Relaxed structures: Hf4SnS7Se3

A uniaxial stress strained Hf4SnS7Se3 along [11-20]. Positive strain is tensile. The atoms and the rest of the lattice relaxed, so that the only stress is the imposed one.

Hf4SnS7Se3 (P3m1), relaxed in HSE06+D3 (VASP):
{"group": "P3m1", "cell": {"a": 3.663, "c": 30.682}, "sites": [["Hf", "1a", 0, 0, 0.2028], ["Hf", "1a", 0, 0, 0.3982], ["Hf", "1a", 0, 0, 0.601], ["Hf", "1a", 0, 0, 0], ["S", "1b", "1/3", "2/3", 0.2488], ["S", "1b", "1/3", "2/3", 0.4442], ["S", "1b", "1/3", "2/3", 0.6463], ["S", "1c", "2/3", "1/3", 0.1568], ["S", "1c", "2/3", "1/3", 0.3522], ["S", "1c", "2/3", "1/3", 0.7491], ["S", "1c", "2/3", "1/3", 0.9546], ["Se", "1b", "1/3", "2/3", 0.0522], ["Se", "1b", "1/3", "2/3", 0.8488], ["Se", "1c", "2/3", "1/3", 0.5487], ["Sn", "1a", 0, 0, 0.7964]]}

Hf4SnS7Se3 (P3m1), +0.8% uniaxial strain along [11-20], relaxed in HSE06+D3 (VASP):
{"group": "Cm", "cell": {"a": 6.335, "b": 3.692, "c": 30.643, "beta": 90.15}, "sites": [["Hf", "2a", 0.0001, 0, 0.3991], ["Hf", "2a", 0.0002, 0, 0.7971], ["Hf", "2a", 0.0002, 0, 0.6017], ["Hf", "2a", 0.0004, 0, 0.0001], ["S", "2a", 0.1662, 0.5, 0.2508], ["S", "2a", 0.1668, 0.5, 0.0453], ["S", "2a", 0.1668, 0.5, 0.8431], ["S", "2a", 0.1668, 0.5, 0.6476], ["S", "2a", 0.3336, 0, 0.7513], ["S", "2a", 0.3336, 0, 0.5559], ["S", "2a", 0.3337, 0, 0.3539], ["Se", "2a", 0.1669, 0.5, 0.4513], ["Se", "2a", 0.3321, 0, 0.1513], ["Se", "2a", 0.3336, 0, 0.9479], ["Sn", "2a", 0.499, 0.5, 0.2036]]}

Hf4SnS7Se3 (P3m1), +0.8% uniaxial strain along [11-20], relaxed in rev-vdW-DF2 (VASP):
{"group": "Cm", "cell": {"a": 6.343, "b": 3.697, "c": 29.702, "beta": 90.13}, "sites": [["Hf", "2a", 0, 0, 0.6021], ["Hf", "2a", 0.0001, 0, 0.9995], ["Hf", "2a", 0.4999, 0.5, 0.3994], ["Hf", "2a", 0.5, 0.5, 0.7967], ["S", "2a", 0.1663, 0.5, 0.0466], ["S", "2a", 0.1665, 0.5, 0.8447], ["S", "2a", 0.1665, 0.5, 0.6501], ["S", "2a", 0.1667, 0.5, 0.2542], ["S", "2a", 0.3335, 0, 0.7488], ["S", "2a", 0.3335, 0, 0.5542], ["S", "2a", 0.3337, 0, 0.3524], ["Se", "2a", 0.1666, 0.5, 0.4542], ["Se", "2a", 0.3333, 0, 0.1484], ["Se", "2a", 0.3334, 0, 0.9447], ["Sn", "2a", 0.4998, 0.5, 0.204]]}

Hf4SnS7Se3 (P3m1), +0.8% uniaxial strain along [11-20], relaxed in r2SCAN+D3(BJ) (VASP):
{"group": "Cm", "cell": {"a": 6.343, "b": 3.698, "c": 29.885, "beta": 90.14}, "sites": [["Hf", "2a", 0, 0, 0.7969], ["Hf", "2a", 0, 0, 0.9998], ["Hf", "2a", 0.0001, 0, 0.3991], ["Hf", "2a", 0.0001, 0, 0.6021], ["S", "2a", 0.1664, 0.5, 0.0461], ["S", "2a", 0.1666, 0.5, 0.844], ["S", "2a", 0.1667, 0.5, 0.6492], ["S", "2a", 0.1667, 0.5, 0.2526], ["S", "2a", 0.3335, 0, 0.7499], ["S", "2a", 0.3335, 0, 0.5551], ["S", "2a", 0.3337, 0, 0.3529], ["Se", "2a", 0.1668, 0.5, 0.4528], ["Se", "2a", 0.3329, 0, 0.1497], ["Se", "2a", 0.3333, 0, 0.9462], ["Sn", "2a", 0.4996, 0.5, 0.2037]]}

Hf4SnS7Se3 (P3m1), +1.6% uniaxial strain along [11-20], relaxed in HSE06+D3 (VASP):
{"group": "Cm", "cell": {"a": 6.325, "b": 3.722, "c": 30.59, "beta": 90.3}, "sites": [["Hf", "2a", 0.0002, 0, 0.7973], ["Hf", "2a", 0.0003, 0, 0.6017], ["Hf", "2a", 0.0003, 0, 0.3989], ["Hf", "2a", 0.0004, 0, 0.0002], ["S", "2a", 0.1664, 0.5, 0.2507], ["S", "2a", 0.1665, 0.5, 0.0453], ["S", "2a", 0.1668, 0.5, 0.8431], ["S", "2a", 0.1669, 0.5, 0.6475], ["S", "2a", 0.3337, 0, 0.7515], ["S", "2a", 0.3337, 0, 0.556], ["S", "2a", 0.3342, 0, 0.3539], ["Se", "2a", 0.1673, 0.5, 0.4511], ["Se", "2a", 0.3314, 0, 0.1513], ["Se", "2a", 0.3335, 0, 0.948], ["Sn", "2a", 0.4985, 0.5, 0.2035]]}

Hf4SnS7Se3 (P3m1), +1.6% uniaxial strain along [11-20], relaxed in rev-vdW-DF2 (VASP):
{"group": "Cm", "cell": {"a": 6.332, "b": 3.727, "c": 29.649, "beta": 90.26}, "sites": [["Hf", "2a", 0, 0, 0.6021], ["Hf", "2a", 0.0003, 0, 0.9995], ["Hf", "2a", 0.4998, 0.5, 0.3993], ["Hf", "2a", 0.5, 0.5, 0.7967], ["S", "2a", 0.166, 0.5, 0.0465], ["S", "2a", 0.1663, 0.5, 0.8445], ["S", "2a", 0.1664, 0.5, 0.65], ["S", "2a", 0.1669, 0.5, 0.2542], ["S", "2a", 0.3337, 0, 0.7489], ["S", "2a", 0.3337, 0, 0.5543], ["S", "2a", 0.3341, 0, 0.3525], ["Se", "2a", 0.1666, 0.5, 0.4541], ["Se", "2a", 0.3331, 0, 0.1485], ["Se", "2a", 0.3335, 0, 0.9448], ["Sn", "2a", 0.4997, 0.5, 0.204]]}

Hf4SnS7Se3 (P3m1), +1.6% uniaxial strain along [11-20], relaxed in r2SCAN+D3(BJ) (VASP):
{"group": "Cm", "cell": {"a": 6.333, "b": 3.727, "c": 29.838, "beta": 90.3}, "sites": [["Hf", "2a", 0.0002, 0, 0.3991], ["Hf", "2a", 0.0002, 0, 0.6021], ["Hf", "2a", 0.5, 0.5, 0.9998], ["Hf", "2a", 0.5, 0.5, 0.7969], ["S", "2a", 0.166, 0.5, 0.046], ["S", "2a", 0.1666, 0.5, 0.8439], ["S", "2a", 0.1667, 0.5, 0.649], ["S", "2a", 0.167, 0.5, 0.2526], ["S", "2a", 0.3335, 0, 0.75], ["S", "2a", 0.3336, 0, 0.5552], ["S", "2a", 0.3342, 0, 0.353], ["Se", "2a", 0.1671, 0.5, 0.4527], ["Se", "2a", 0.3324, 0, 0.1498], ["Se", "2a", 0.3331, 0, 0.9463], ["Sn", "2a", 0.4994, 0.5, 0.2037]]}

Hf4SnS7Se3 (P3m1), +2.4% uniaxial strain along [11-20], relaxed in HSE06+D3 (VASP):
{"group": "Cm", "cell": {"a": 6.314, "b": 3.751, "c": 30.554, "beta": 90.42}, "sites": [["Hf", "2a", 0.0004, 0, 0.7971], ["Hf", "2a", 0.0006, 0, 0.0001], ["Hf", "2a", 0.4999, 0.5, 0.6018], ["Hf", "2a", 0.4999, 0.5, 0.399], ["S", "2a", 0.1662, 0.5, 0.0451], ["S", "2a", 0.1663, 0.5, 0.6475], ["S", "2a", 0.1669, 0.5, 0.8428], ["S", "2a", 0.1673, 0.5, 0.2507], ["S", "2a", 0.3334, 0, 0.5562], ["S", "2a", 0.3339, 0, 0.7515], ["S", "2a", 0.3342, 0, 0.3541], ["Se", "2a", 0.1669, 0.5, 0.4511], ["Se", "2a", 0.3315, 0, 0.1514], ["Se", "2a", 0.3335, 0, 0.948], ["Sn", "2a", 0.4989, 0.5, 0.2036]]}

Hf4SnS7Se3 (P3m1), +2.4% uniaxial strain along [11-20], relaxed in rev-vdW-DF2 (VASP):
{"group": "Cm", "cell": {"a": 6.322, "b": 3.756, "c": 29.607, "beta": 90.48}, "sites": [["Hf", "2a", 0.0001, 0, 0.6021], ["Hf", "2a", 0.0003, 0, 0.9996], ["Hf", "2a", 0.4998, 0.5, 0.3993], ["Hf", "2a", 0.5, 0.5, 0.7967], ["S", "2a", 0.1659, 0.5, 0.0465], ["S", "2a", 0.1666, 0.5, 0.8444], ["S", "2a", 0.1666, 0.5, 0.6498], ["S", "2a", 0.1674, 0.5, 0.2542], ["S", "2a", 0.3335, 0, 0.749], ["S", "2a", 0.3336, 0, 0.5544], ["S", "2a", 0.3342, 0, 0.3525], ["Se", "2a", 0.1671, 0.5, 0.454], ["Se", "2a", 0.3326, 0, 0.1486], ["Se", "2a", 0.333, 0, 0.9449], ["Sn", "2a", 0.4995, 0.5, 0.204]]}

Hf4SnS7Se3 (P3m1), +2.4% uniaxial strain along [11-20], relaxed in r2SCAN+D3(BJ) (VASP):
{"group": "Cm", "cell": {"a": 6.323, "b": 3.756, "c": 29.787, "beta": 90.46}, "sites": [["Hf", "2a", 0, 0, 0.7969], ["Hf", "2a", 0.0002, 0, 0.6021], ["Hf", "2a", 0.0003, 0, 0.3991], ["Hf", "2a", 0.4999, 0.5, 0.9998], ["S", "2a", 0.1657, 0.5, 0.0459], ["S", "2a", 0.1666, 0.5, 0.8438], ["S", "2a", 0.1667, 0.5, 0.649], ["S", "2a", 0.1675, 0.5, 0.2525], ["S", "2a", 0.3335, 0, 0.7501], ["S", "2a", 0.3336, 0, 0.5553], ["S", "2a", 0.3344, 0, 0.3531], ["Se", "2a", 0.1674, 0.5, 0.4526], ["Se", "2a", 0.332, 0, 0.1498], ["Se", "2a", 0.3328, 0, 0.9464], ["Sn", "2a", 0.4993, 0.5, 0.2037]]}

Hf4SnS7Se3 (P3m1), +2.4% uniaxial strain along [11-20], other dimensions held, relaxed in HSE06+D3 (VASP):
{"group": "Cm", "cell": {"a": 6.345, "b": 3.751, "c": 30.685, "beta": 90.0}, "sites": [["Hf", "2a", 0.0019, 0, 0.2024], ["Hf", "2a", 0.0028, 0, 0.9994], ["Hf", "2a", 0.4976, 0.5, 0.6015], ["Hf", "2a", 0.4981, 0.5, 0.3985], ["S", "2a", 0.1633, 0.5, 0.3531], ["S", "2a", 0.166, 0.5, 0.7497], ["S", "2a", 0.1671, 0.5, 0.157], ["S", "2a", 0.1675, 0.5, 0.9547], ["S", "2a", 0.3329, 0, 0.4439], ["S", "2a", 0.333, 0, 0.6461], ["S", "2a", 0.3367, 0, 0.2478], ["Se", "2a", 0.1631, 0.5, 0.5497], ["Se", "2a", 0.3333, 0, 0.8484], ["Se", "2a", 0.3375, 0, 0.0511], ["Sn", "2a", 0.4991, 0.5, 0.7965]]}

Hf4SnS7Se3 (P3m1), +2.4% uniaxial strain along [11-20], other dimensions held, relaxed in rev-vdW-DF2 (VASP):
{"group": "Cm", "cell": {"a": 6.353, "b": 3.756, "c": 29.751, "beta": 90.0}, "sites": [["Hf", "2a", 0.0001, 0, 0.6007], ["Hf", "2a", 0.0002, 0, 0.2033], ["Hf", "2a", 0.4997, 0.5, 0.0004], ["Hf", "2a", 0.4999, 0.5, 0.3979], ["S", "2a", 0.1641, 0.5, 0.9539], ["S", "2a", 0.165, 0.5, 0.3505], ["S", "2a", 0.1653, 0.5, 0.1559], ["S", "2a", 0.1663, 0.5, 0.7461], ["S", "2a", 0.3347, 0, 0.4453], ["S", "2a", 0.3351, 0, 0.2506], ["S", "2a", 0.3357, 0, 0.6471], ["Se", "2a", 0.1656, 0.5, 0.5464], ["Se", "2a", 0.3342, 0, 0.0547], ["Se", "2a", 0.3344, 0, 0.8511], ["Sn", "2a", 0.4998, 0.5, 0.796]]}

Hf4SnS7Se3 (P3m1), +2.4% uniaxial strain along [11-20], other dimensions held, relaxed in r2SCAN+D3(BJ) (VASP):
{"group": "Cm", "cell": {"a": 6.354, "b": 3.756, "c": 29.932, "beta": 90.0}, "sites": [["Hf", "2a", 0.0007, 0, 0.2031], ["Hf", "2a", 0.0008, 0, 0], ["Hf", "2a", 0.4993, 0.5, 0.398], ["Hf", "2a", 0.4993, 0.5, 0.601], ["S", "2a", 0.1645, 0.5, 0.3515], ["S", "2a", 0.1655, 0.5, 0.9543], ["S", "2a", 0.1659, 0.5, 0.1565], ["S", "2a", 0.1662, 0.5, 0.7477], ["S", "2a", 0.3341, 0, 0.4445], ["S", "2a", 0.3346, 0, 0.6467], ["S", "2a", 0.3355, 0, 0.2495], ["Se", "2a", 0.1647, 0.5, 0.5479], ["Se", "2a", 0.3338, 0, 0.8499], ["Se", "2a", 0.3354, 0, 0.0531], ["Sn", "2a", 0.4996, 0.5, 0.7963]]}
